Relaxed structures: WSe2

One point defect at a time was put into a sheet of WSe2: Se vacancy; W vacancy. The perfect cell has 36 atoms. Its lattice was held, and the atoms relaxed.

A neutral W vacancy in a sheet of WSe2, 36-atom cell, spin-polarized, relaxed in PBEsol (GPAW):
35
Lattice="9.8096 5.6636 0 -9.8096 5.6636 0 0 0 16.3646" pbc="T T F"
Se -6.511 3.766 6.498
Se -3.235 3.756 6.52
Se 0 3.781 6.546
Se 3.235 3.756 6.52
Se 6.511 3.766 6.498
Se -8.17 6.605 6.546
Se -4.882 6.588 6.498
Se -1.629 6.637 6.498
Se 1.629 6.637 6.498
Se 4.882 6.588 6.498
Se 8.17 6.605 6.546
Se 0 9.48 6.52
W -8.128 4.72 8.182
W -4.884 4.708 8.182
W 4.884 4.708 8.182
W 8.128 4.72 8.182
W -1.611 4.76 8.182
W 1.611 4.76 8.182
W -6.516 7.511 8.182
W 6.516 7.511 8.182
W -3.27 7.551 8.182
W 0 7.575 8.182
W 3.27 7.551 8.182
Se -3.235 3.756 9.844
Se 0 3.781 9.818
Se 3.235 3.756 9.844
Se -8.17 6.605 9.818
Se 8.17 6.605 9.818
Se 0 9.48 9.844
Se -6.511 3.766 9.866
Se 6.511 3.766 9.866
Se -4.882 6.588 9.866
Se -1.629 6.637 9.866
Se 1.629 6.637 9.866
Se 4.882 6.588 9.866
